Computed properties of Zr4SiC2S (P-6m2)

This crystal was built from Ti4SiC2S (P-6m2) by replacing Ti by Zr.

How was it computed?
We optimised the atoms and lattice with plane-wave r2SCAN in our DFT code, keeping the symmetry. For comparison we relaxed it with PBEsol (our DFT code) and the machine-learned potential PET-OMat-S.

Computing times, on virtual CPUs of a shared AMD EPYC server
Method | k-points | One run
r2SCAN (our DFT code) | 15×15×3 | 67 s on 1 CPU
PBEsol (our DFT code) | 15×15×3 | 33 s on 1 CPU
rSCAN (GPAW) | 15×15×3 | not given
HSE06 (our DFT code) | 12×12×3 | 52 s on 6 CPUs
PET-OMat-S | n/a | under 1 s on 1 CPU
One run is the wall time to compute the 8-atom cell from scratch, at fixed geometry with those k-points, plus any analysis of its bands, orbitals and charges, which differs between methods.

The formation energy's elemental references include diamond-cubic C and the S8 molecule. The density of states is a broadened average over interpolated bands, and can be 20% or more from the value at the Fermi level itself.

Where are the atoms?
The crystal is hexagonal (P-6m2). Its primitive cell in JSON:
{"lattice_angstrom": [[3.3765, 0.0, 0.0], [-1.6882, 2.9241, 0.0], [0.0, 0.0, 12.8755]], "species": ["C", "C", "Si", "S", "Zr", "Zr", "Zr", "Zr"], "fractional": [[0.6667, 0.3333, 0.2607], [0.6667, 0.3333, 0.7393], [0.0, 0.0, 0.0], [0.3333, 0.6667, 0.5], [0.0, 0.0, 0.3577], [0.0, 0.0, 0.6424], [0.3333, 0.6667, 0.1623], [0.3333, 0.6667, 0.8377]]}

What is known of its stability?
At 0 K, PET-OMat-S finds no imaginary vibration in a supercell of 32 atoms.

What does the calculation predict?
Formation energy (eV/atom): r2SCAN gives −1.223, PBEsol gives −1.171, PET-OMat-S gives −1.098
Volume per atom (Å³): r2SCAN gives 15.89, PBEsol gives 15.43, PET-OMat-S gives 15.92
Bulk modulus (GPa): PBEsol gives 170, PET-OMat-S gives 151
Density of states at E_F (states/eV per atom): r2SCAN gives 0.36, PBEsol gives 0.34

It has no band gap in r2SCAN, and the states at the Fermi level are mainly Zr d. It has none in HSE06 either.